Crystal record: Y8MnGa3 (P63mc)

The starting structure is that of Ce8CoGa3 (Cmc21), with Co replaced by Mn, and Ce replaced by Y.

Method
VASP relaxed the atoms and the lattice in PBE, with PBE PAW potentials (Mn_pv, Ga_d, Y_sv), a 520 eV cutoff, Gaussian smearing of 0.1 eV and 3×3×4 k-points along the computed cell's own vectors. The spins are collinear and spin–orbit coupling is left out, so no moment has an orbital part. An atom's moment is the part within a sphere round it, so the atoms' moments needn't add up to the cell's. In a test, such moments on V to Ni lay typically 0.2 to 0.4 μB from measured ordered moments. In a test, a search of spin orders like the one below ended with antiparallel spins for three in four known antiferromagnets, and with parallel ones for seven in eight ferromagnets.

Computing times, on virtual CPUs of a shared Intel Xeon server
Method | k-points | Work | Runs | Total CPU time
PBE (VASP) | 3×3×4 | 1 cell of 24 atoms, relaxed | 4 | 6 h
A total includes any relaxation, mostly from another method's geometry, and further runs for band edges, spin states, other properties or references, whose cells and meshes can differ.

The PBE formation energy is against the pure elements, each relaxed by the same method, and has no fitted corrections. In a test on known compounds, such values lay typically 0.05 eV per atom from measured enthalpies, and over 0.18 in one case of ten. It doesn't show whether the crystal is stable against other compounds.

Structure
The crystal is hexagonal (P63mc). Its 24-atom cell in POSCAR format:
Y8MnGa3
1.0
5.0553 -8.7561 0
5.0553 8.7561 0
0 0 6.9452
Mn Ga Y
2 6 16
Direct
0.3333 0.6667 0.5454
0.6667 0.3333 0.0454
0.1643 0.8357 0.0401
0.1643 0.3286 0.0401
0.6714 0.8357 0.0401
0.8357 0.1643 0.5401
0.8357 0.6714 0.5401
0.3286 0.1643 0.5401
0.1704 0.8296 0.4909
0.1704 0.3408 0.4909
0.6592 0.8296 0.4909
0.8296 0.1704 0.9909
0.8296 0.6592 0.9909
0.3408 0.1704 0.9909
0.3333 0.6667 0.1664
0.6667 0.3333 0.6664
0.4651 0.5349 0.7964
0.4651 0.9302 0.7964
0.0698 0.5349 0.7964
0.5349 0.4651 0.2964
0.5349 0.0698 0.2964
0.9302 0.4651 0.2964
0 0 0.769
0 0 0.269

Spin moments in μB, in the same order of atoms:
PBE: 2.12 2.12 0.01 0.01 0.01 0.01 0.01 0.01 −0.09 −0.09 −0.09 −0.09 −0.09 −0.09 −0.06 −0.06 −0.12 −0.12 −0.12 −0.12 −0.12 −0.12 −0.01 −0.01

Results
Property | Method and value
Net spin moment of the 24-atom cell | PBE gives 2.37 μB
Formation energy | PBE gives −0.322 eV/atom
Volume | PBE gives 25.62 Å³ per atom

In PBE the state given has parallel spins, and no gap or one of under 0.1 eV. Its spins started with sizes of 4 μB on Mn. The crystal was first relaxed from a start with parallel spins, and one other pattern of signs was then tried at that geometry. The first state is the one given. The other had antiparallel spins that cancel, and lay 23 meV per atom of Mn above it. An order that wasn't tried may lie lower. The relaxation kept the symmetry of the atoms and their starting spins. Any distortions of under 0.02 Å were then averaged out. The crystal started in the space group Cmc21 and ended in P63mc.